Relaxed structures: GeBi3SbTe7

In GeBi3SbTe7, every Sb atom was replaced by Ga or In. Each began in the structure of GeBi3SbTe7, and the atoms and the lattice relaxed within its symmetry.

GeBi3SbTe7 (P3m1), relaxed in rVV10:
{"group": "P3m1", "cell": {"a": 4.437, "c": 24.224}, "sites": [["Bi", "1b", "1/3", "2/3", 0.1547], ["Bi", "1b", "1/3", "2/3", 0.415], ["Bi", "1c", "2/3", "1/3", 0.5877], ["Ge", "1a", 0, 0, 0.9971], ["Sb", "1c", "2/3", "1/3", 0.844], ["Te", "1a", 0, 0, 0.2275], ["Te", "1a", 0, 0, 0.5016], ["Te", "1a", 0, 0, 0.7744], ["Te", "1b", "1/3", "2/3", 0.6607], ["Te", "1b", "1/3", "2/3", 0.9276], ["Te", "1c", "2/3", "1/3", 0.0674], ["Te", "1c", "2/3", "1/3", 0.3422]]}
